Relaxed structures: TiNb3O8

Biaxial strain was applied to TiNb3O8 in the (001) plane. Positive strain is tensile. Indices refer to the conventional cell of the ordered crystal (Immm). On the tetragonal axes of the simpler crystal in which Nb and Ti aren't told apart, (001) is of the type {110}. The atoms and the rest of the lattice relaxed, so that the only stress is the imposed one.

TiNb3O8 (Immm), -1% biaxial strain in the (001) plane, relaxed in r2SCAN (VASP):
{"group": "Immm", "cell": {"a": 5.881, "b": 6.661, "c": 6.906}, "sites": [["Nb", "2b", 0, 0.5, 0.5], ["Nb", "4f", 0.227, 0, 0.5], ["O", "4i", 0, 0, 0.2794], ["O", "4j", 0, 0.5, 0.2117], ["O", "8n", 0.2424, 0.2035, 0], ["Ti", "2a", 0, 0, 0]]}

TiNb3O8 (Immm), -1% biaxial strain in the (001) plane, relaxed in PBEsol (VASP):
{"group": "Immm", "cell": {"a": 5.831, "b": 6.686, "c": 6.879}, "sites": [["Nb", "2b", 0, 0.5, 0.5], ["Nb", "4f", 0.2443, 0, 0.5], ["O", "4i", 0, 0, 0.2897], ["O", "4j", 0, 0.5, 0.2084], ["O", "8n", 0.2452, 0.2017, 0], ["Ti", "2a", 0, 0, 0]]}

TiNb3O8 (Immm), -2% biaxial strain in the (001) plane, relaxed in r2SCAN (VASP):
{"group": "Immm", "cell": {"a": 5.822, "b": 6.593, "c": 6.933}, "sites": [["Nb", "2b", 0, 0.5, 0.5], ["Nb", "4f", 0.2273, 0, 0.5], ["O", "4i", 0, 0, 0.2791], ["O", "4j", 0, 0.5, 0.2133], ["O", "8n", 0.2409, 0.2036, 0], ["Ti", "2a", 0, 0, 0]]}

TiNb3O8 (Immm), -2% biaxial strain in the (001) plane, relaxed in PBEsol (VASP):
{"group": "Immm", "cell": {"a": 5.772, "b": 6.619, "c": 6.911}, "sites": [["Nb", "2b", 0, 0.5, 0.5], ["Nb", "4f", 0.2374, 0, 0.5], ["O", "4i", 0, 0, 0.2847], ["O", "4j", 0, 0.5, 0.2111], ["O", "8n", 0.242, 0.2032, 0], ["Ti", "2a", 0, 0, 0]]}

TiNb3O8 (Immm), -3% biaxial strain in the (001) plane, relaxed in r2SCAN (VASP):
{"group": "Immm", "cell": {"a": 5.763, "b": 6.526, "c": 6.961}, "sites": [["Nb", "2b", 0, 0.5, 0.5], ["Nb", "4f", 0.2275, 0, 0.5], ["O", "4i", 0, 0, 0.2788], ["O", "4j", 0, 0.5, 0.2149], ["O", "8n", 0.2395, 0.2038, 0], ["Ti", "2a", 0, 0, 0]]}

TiNb3O8 (Immm), -3% biaxial strain in the (001) plane, relaxed in PBEsol (VASP):
{"group": "Immm", "cell": {"a": 5.713, "b": 6.551, "c": 6.941}, "sites": [["Nb", "2b", 0, 0.5, 0.5], ["Nb", "4f", 0.2358, 0, 0.5], ["O", "4i", 0, 0, 0.2831], ["O", "4j", 0, 0.5, 0.2134], ["O", "8n", 0.2401, 0.2038, 0], ["Ti", "2a", 0, 0, 0]]}

TiNb3O8 (Immm), -3% biaxial strain in the (001) plane, other dimensions held, relaxed in r2SCAN (VASP):
{"group": "Immm", "cell": {"a": 5.763, "b": 6.526, "c": 6.878}, "sites": [["Nb", "2b", 0, 0.5, 0.5], ["Nb", "4f", 0.2276, 0, 0.5], ["O", "4i", 0, 0, 0.2782], ["O", "4j", 0, 0.5, 0.2134], ["O", "8n", 0.2399, 0.2039, 0], ["Ti", "2a", 0, 0, 0]]}

TiNb3O8 (Immm), -3% biaxial strain in the (001) plane, other dimensions held, relaxed in PBEsol (VASP):
{"group": "Immm", "cell": {"a": 5.713, "b": 6.551, "c": 6.847}, "sites": [["Nb", "2b", 0, 0.5, 0.5], ["Nb", "4f", 0.2359, 0, 0.5], ["O", "4i", 0, 0, 0.2826], ["O", "4j", 0, 0.5, 0.212], ["O", "8n", 0.2405, 0.204, 0], ["Ti", "2a", 0, 0, 0]]}
